Relaxed structures: Fe2Co3

Films of Fe2Co3 with (001) faces were cut to different thicknesses. Each has the bulk's composition, and bare surfaces. Indices refer to the conventional cell of the ordered crystal (C2/m). On the cubic axes of the simpler crystal in which Fe and Co aren't told apart, (001) is of the type {210}. The in-plane lattice was held at the bulk's, and all atoms relaxed.

Fe2Co3 (C2/m), spin-polarized, relaxed in PBEsol (VASP):
{"group": "C2/m", "cell": {"a": 7.827, "b": 3.487, "c": 5.532, "beta": 134.73}, "sites": [["Co", "2c", 0, 0, 0.5], ["Co", "4i", 0.1971, 0, 0.0934], ["Fe", "4i", 0.097, 0.5, 0.3012]]}

The (001) surface of Fe2Co3 (C2/m), 4.0 Å film, spin-polarized, relaxed in PBEsol (VASP):
5
Lattice="4.2842 -0.0029 0 -1.4163 3.1855 0 0 0 16.2105" pbc="T T F"
Co 1.899 2.752 6.724
Fe -0.273 1.786 7.264
Co 1.778 0.79 8.105
Fe 2.412 2.98 8.947
Co 0.24 2.014 9.486

The (001) surface of Fe2Co3 (C2/m), 7.9 Å film, spin-polarized, relaxed in PBEsol (VASP):
10
Lattice="4.2842 -0.0029 0 -1.4163 3.1855 0 0 0 20.1623" pbc="T T F"
Co 1.848 2.729 6.724
Fe -0.28 1.783 7.312
Co 1.778 0.791 8.074
Fe 2.481 3.011 8.923
Co 0.346 2.061 9.709
Co 2.481 1.103 10.453
Fe 0.346 0.154 11.24
Co 1.048 2.374 12.088
Fe 3.107 1.381 12.85
Co 0.979 0.435 13.439

The (001) surface of Fe2Co3 (C2/m), 11.9 Å film, spin-polarized, relaxed in PBEsol (VASP):
15
Lattice="4.2842 -0.0029 0 -1.4163 3.1855 0 0 0 24.1141" pbc="T T F"
Co 1.874 2.741 6.72
Fe -0.254 1.795 7.309
Co 1.796 0.798 8.073
Fe 2.495 3.017 8.93
Co 0.349 2.063 9.71
Co 2.473 1.099 10.453
Fe 0.36 0.16 11.283
Co 1.049 2.374 12.057
Fe 3.154 1.402 12.831
Co 1.041 0.463 13.661
Co 1.749 2.685 14.404
Fe -0.397 1.731 15.184
Co 1.718 0.764 16.041
Fe 2.352 2.953 16.805
Co 0.224 2.007 17.394
